Relaxed structures: TaNbO5

A uniaxial stress strained TaNbO5 along [001]. Positive strain is tensile. Indices refer to the conventional cell of the ordered crystal (Pm). The atoms and the rest of the lattice relaxed, so that the only stress is the imposed one.

TaNbO5 (Pm), unstable to distortion according to a learned potential, relaxed in optB88-vdW (VASP):
{"group": "Pm", "cell": {"a": 3.873, "b": 3.895, "c": 6.849, "beta": 105.47}, "sites": [["Nb", "1a", 0.3606, 0, 0.2143], ["O", "1a", 0.1863, 0, 0.8667], ["O", "1a", 0.5199, 0, 0.5017], ["O", "1a", 0.8069, 0, 0.1258], ["O", "1b", 0.3217, 0.5, 0.1999], ["O", "1b", 0.6494, 0.5, 0.7953], ["Ta", "1a", 0.6551, 0, 0.7963]]}

TaNbO5 (Pm), +2% uniaxial strain along [001], relaxed in optB88-vdW (VASP):
{"group": "Pm", "cell": {"a": 3.866, "b": 3.892, "c": 6.833, "beta": 104.09}, "sites": [["Nb", "1a", 0.8551, 0, 0.2152], ["O", "1a", 0.0189, 0, 0.5014], ["O", "1a", 0.3008, 0, 0.1242], ["O", "1a", 0.6924, 0, 0.8674], ["O", "1b", 0.1649, 0.5, 0.7937], ["O", "1b", 0.8085, 0.5, 0.2028], ["Ta", "1a", 0.1593, 0, 0.7952]]}
